Relaxed structures: GeSiO4

In GeSiO4, one O atom in 32 (next to 3 Ge) was replaced by F, S or Cl. All runs used one cell of 48 atoms, in which the atoms and the lattice relaxed.

F substituting for O (next to 3 Ge) in GeSiO4 (Pmmm), 1 in 32, relaxed in r2SCAN:
{"group": "Fmm2", "cell": {"a": 11.154, "b": 12.192, "c": 12.322}, "sites": [["F", "4a", 0, 0, 0.6489], ["Ge", "4a", 0, 0, 0.0008], ["Ge", "4a", 0, 0, 0.4883], ["Ge", "8d", 0.1249, 0, 0.2469], ["Ge", "8d", 0.1305, 0, 0.7588], ["Ge", "8d", 0.2488, 0, 0.5025], ["O", "4a", 0, 0, 0.1504], ["O", "4a", 0, 0, 0.3431], ["O", "4a", 0, 0, 0.8479], ["O", "8b", 0.25, 0.25, 0.0956], ["O", "8b", 0.25, 0.25, 0.4038], ["O", "8c", 0, 0.2492, 0.0958], ["O", "8c", 0, 0.25, 0.9041], ["O", "8d", 0.2448, 0, 0.3507], ["O", "8d", 0.2484, 0, 0.6533], ["O", "16e", 0.1234, 0.1019, 0.5014], ["O", "16e", 0.1243, 0.1571, 0.7495], ["O", "16e", 0.1251, 0.1579, 0.2494], ["O", "16e", 0.1258, 0.1019, 0.9997], ["Si", "8b", 0.25, 0.25, 0.2493], ["Si", "8c", 0, 0.2498, 0.2494], ["Si", "16e", 0.1249, 0.2495, 0.9999]]}

F substituting for O (next to 3 Ge) in GeSiO4 (Pmmm), 1 in 32, relaxed in PBEsol:
{"group": "Fmm2", "cell": {"a": 11.2, "b": 12.228, "c": 12.361}, "sites": [["F", "4a", 0, 0, 0.6496], ["Ge", "4a", 0, 0, 0.0007], ["Ge", "4a", 0, 0, 0.4882], ["Ge", "8d", 0.1249, 0, 0.2468], ["Ge", "8d", 0.1305, 0, 0.7589], ["Ge", "8d", 0.2488, 0, 0.5025], ["O", "4a", 0, 0, 0.1504], ["O", "4a", 0, 0, 0.3428], ["O", "4a", 0, 0, 0.8478], ["O", "8b", 0.25, 0.25, 0.0955], ["O", "8b", 0.25, 0.25, 0.4039], ["O", "8c", 0, 0.2492, 0.0957], ["O", "8c", 0, 0.2499, 0.9041], ["O", "8d", 0.2447, 0, 0.3507], ["O", "8d", 0.2481, 0, 0.6534], ["O", "16e", 0.1234, 0.102, 0.5016], ["O", "16e", 0.1243, 0.1571, 0.7495], ["O", "16e", 0.1251, 0.1582, 0.2494], ["O", "16e", 0.1258, 0.1019, 0.9996], ["Si", "8b", 0.25, 0.25, 0.2492], ["Si", "8c", 0, 0.2498, 0.2496], ["Si", "16e", 0.1249, 0.2495, 0.9999]]}

S substituting for O (next to 3 Ge) in GeSiO4 (Pmmm), 1 in 32, relaxed in r2SCAN:
{"group": "Fmm2", "cell": {"a": 11.126, "b": 12.217, "c": 12.532}, "sites": [["Ge", "4a", 0, 0, 0.0012], ["Ge", "4a", 0, 0, 0.4764], ["Ge", "8d", 0.1255, 0, 0.2435], ["Ge", "8d", 0.1313, 0, 0.7626], ["Ge", "8d", 0.2492, 0, 0.503], ["O", "4a", 0, 0, 0.1491], ["O", "4a", 0, 0, 0.3366], ["O", "4a", 0, 0, 0.8545], ["O", "8b", 0.25, 0.25, 0.0923], ["O", "8b", 0.25, 0.25, 0.4045], ["O", "8c", 0, 0.2486, 0.5967], ["O", "8c", 0, 0.2495, 0.9075], ["O", "8d", 0.2442, 0, 0.3491], ["O", "8d", 0.2496, 0, 0.1529], ["O", "16e", 0.1246, 0.1569, 0.2498], ["O", "16e", 0.1257, 0.1011, 0.0005], ["O", "16e", 0.1264, 0.1019, 0.4916], ["O", "16e", 0.1276, 0.1601, 0.7563], ["S", "4a", 0, 0, 0.6454], ["Si", "8b", 0.25, 0.25, 0.2591], ["Si", "8c", 0, 0.2498, 0.2494], ["Si", "16e", 0.1255, 0.25, 0.5006]]}

S substituting for O (next to 3 Ge) in GeSiO4 (Pmmm), 1 in 32, relaxed in PBEsol:
{"group": "Fmm2", "cell": {"a": 11.175, "b": 12.253, "c": 12.553}, "sites": [["Ge", "4a", 0, 0, 0.0013], ["Ge", "4a", 0, 0, 0.4762], ["Ge", "8d", 0.1257, 0, 0.2432], ["Ge", "8d", 0.1312, 0, 0.7629], ["Ge", "8d", 0.2491, 0, 0.5032], ["O", "4a", 0, 0, 0.1491], ["O", "4a", 0, 0, 0.3363], ["O", "4a", 0, 0, 0.8546], ["O", "8b", 0.25, 0.25, 0.093], ["O", "8b", 0.25, 0.25, 0.4048], ["O", "8c", 0, 0.2487, 0.5966], ["O", "8c", 0, 0.2495, 0.9073], ["O", "8d", 0.2439, 0, 0.3492], ["O", "8d", 0.25, 0, 0.6531], ["O", "16e", 0.1246, 0.1571, 0.2497], ["O", "16e", 0.1258, 0.1012, 0.0006], ["O", "16e", 0.1263, 0.102, 0.4919], ["O", "16e", 0.1275, 0.1601, 0.7562], ["S", "4a", 0, 0, 0.6454], ["Si", "8b", 0.25, 0.25, 0.258], ["Si", "8c", 0, 0.2499, 0.2496], ["Si", "16e", 0.1256, 0.25, 0.0006]]}

Cl substituting for O (next to 3 Ge) in GeSiO4 (Pmmm), 1 in 32, relaxed in r2SCAN:
48
Lattice="6.1291 -5.4836 0.0678 -6.1291 -5.4836 -0.0678 0.0715 5.4836 -6.6559" pbc="T T T"
Ge 0.071 -5.479 -6.643
O -1.154 -4.094 -6.647
O 1.297 -4.094 -6.621
O -1.154 4.103 -6.647
O 1.297 4.104 -6.621
Ge 0.07 -2.712 -6.473
Ge 0.07 2.721 -6.473
O -3.004 -2.737 -5.66
O 3.125 -2.737 -5.592
O -2.98 0.005 -5.38
O 3.094 0.005 -5.31
Cl 0.058 0.005 -4.751
O 0.051 -5.479 -4.662
O 0.05 -2.699 -4.583
O 0.05 2.708 -4.583
Si -3.025 0.005 -3.687
Si 3.103 0.005 -3.615
Ge 0.037 -6.866 -3.435
O -1.923 -4.106 -3.382
Ge 0.037 -4.092 -3.435
O -4.133 -1.368 -3.406
O -4.135 -4.106 -3.314
O 1.996 -4.107 -3.339
O -1.923 -1.367 -3.293
O 4.206 -1.369 -3.314
O 4.206 -4.108 -3.225
O 1.994 -1.368 -3.247
Ge 0.032 -1.439 -3.07
Ge 0.032 1.448 -3.07
Si -3.032 -2.737 -3.027
Si 3.097 -2.738 -2.959
O 0.024 -5.479 -2.233
O 0.021 -8.107 -2.036
O 0.021 -2.852 -2.036
O 0.02 0.005 -1.927
O -3.05 -2.737 -1.34
O 3.079 -2.738 -1.273
O -3.072 -5.479 -1.064
O 3.095 -5.479 -0.993
Ge 0.004 -5.479 -0.462
O -1.237 -6.858 -0.101
O 1.238 -6.858 -0.075
O -1.237 -4.101 -0.101
O 1.238 -4.101 -0.075
Si -3.065 -6.856 -0.044
Si 3.065 -6.855 0.026
Si -3.065 -4.102 -0.044
Si 3.065 -4.103 0.026

Cl substituting for O (next to 3 Ge) in GeSiO4 (Pmmm), 1 in 32, relaxed in PBEsol:
48
Lattice="6.1497 -5.525 0.0671 -6.1497 -5.525 -0.0671 0.0718 5.525 -6.5861" pbc="T T T"
Ge 0.072 -5.52 -6.568
O -1.163 -4.127 -6.583
O 1.307 -4.127 -6.556
O -1.163 4.137 -6.583
O 1.307 4.137 -6.556
Ge 0.071 -2.733 -6.46
Ge 0.071 2.742 -6.46
O -3.014 -2.758 -5.566
O 3.135 -2.758 -5.499
O -2.994 0.005 -5.321
O 3.109 0.005 -5.255
Cl 0.052 0.005 -4.695
O 0.051 -5.52 -4.624
O 0.05 -2.713 -4.536
O 0.05 2.722 -4.536
Si -3.035 0.005 -3.6
Si 3.113 0.005 -3.532
Ge 0.037 -6.919 -3.405
Ge 0.037 -4.122 -3.405
O -4.15 -1.379 -3.366
O -4.152 -4.135 -3.282
O -1.927 -4.137 -3.341
O 1.999 -4.137 -3.298
O -1.926 -1.381 -3.258
O 4.223 -1.379 -3.274
O 4.223 -4.135 -3.191
O 1.997 -1.381 -3.215
Si -3.042 -2.758 -3.034
Si 3.108 -2.758 -2.967
Ge 0.033 -1.46 -3.043
Ge 0.033 1.469 -3.043
O 0.024 -5.52 -2.212
O 0.022 -8.171 -1.981
O 0.022 -2.87 -1.981
O 0.021 0.005 -1.918
O -3.061 -2.758 -1.323
O 3.089 -2.758 -1.256
O -3.081 -5.52 -1.088
O 3.104 -5.52 -1.02
Ge 0.005 -5.52 -0.441
O -1.245 -6.898 -0.092
O 1.247 -6.898 -0.065
O -1.245 -4.143 -0.092
O 1.247 -4.143 -0.065
Si -3.078 -6.906 -0.04
Si 3.078 -6.906 0.028
Si -3.078 -4.135 -0.04
Si 3.078 -4.135 0.028
